Computed properties of Nd2Ni2GeSi (P-6m2)

This crystal was modelled from La2Ni2GeSi (P-6m2) by replacing La by Nd. Relaxed with PBEsol (VASP) in place of PBEsol (our DFT code), this cell has proportions that differ by 4%, so its geometry is uncertain.

Our DFT code relaxed the cell in PBEsol, with our DFT code's soft PAW datasets, plane waves to 420 eV, Gaussian smearing of 0.1 eV. A copy was also relaxed with the hybrid HSE06 (our DFT code).

Computing times, on virtual CPUs of a shared AMD EPYC server
Method | k-points | One run
PBEsol (our DFT code) | 10×10×4 | 93 s on 2 CPUs
MGGAC (VASP) | 10×10×4 | not given
r2SCAN (our DFT code) | 10×10×4 | 2 min on 2 CPUs
r2SCAN+SOC (VASP) | 10×10×4 | not given
HSE06 (our DFT code) | 8×8×3 | 2.8 min on 8 CPUs
One run is the wall time to compute the 6-atom cell from scratch, at fixed geometry with those k-points, plus any analysis of its bands, orbitals and charges, which differs between methods.

PBEsol: Without U the 4f levels lie too near the Fermi level. HSE06: An open 4f shell can settle in one of several states, which need not be the lowest. HSE06 tends to make a metal's bands too wide and its moments too large, so a GGA is often nearer to measurement. The density of states is a broadened average over interpolated bands, and can be 20% or more from the value at the Fermi level itself. The spins were started parallel, and another order may lie lower.

data_Nd2Ni2GeSi
_symmetry_space_group_name_H-M 'P-6m2'
_symmetry_Int_Tables_number 187
_cell_length_a 4.036
_cell_length_b 4.036
_cell_length_c 8.04
_cell_angle_alpha 90
_cell_angle_beta 90
_cell_angle_gamma 120
loop_
_atom_site_label
_atom_site_fract_x
_atom_site_fract_y
_atom_site_fract_z
Si1 0.6667 0.3333 0
Ni1 0.3333 0.6667 0
Ni2 0.6667 0.3333 0.5
Ge1 0.3333 0.6667 0.5
Nd1 0 0 0.2472

Property | PBEsol | HSE06
Formation energy (eV/atom) | −0.691 | n/a
Spin moment per atom (μB) | 1.12 | 1.10
Volume per atom (Å³) | 18.90 | 19.73
Density of states at E_F (states/eV per atom) | 2.06 | 0.58

It has no band gap in PBEsol, and the states at the Fermi level are mainly Nd f. It has none in HSE06 either. In VASP, PBEsol gives a spin moment per atom of 1.01 μB and a density of states at E_F of 2.47 states/eV per atom.

At 0 K, the machine-learned potential PET-OMat-S finds no imaginary vibration in a supercell of 24 atoms.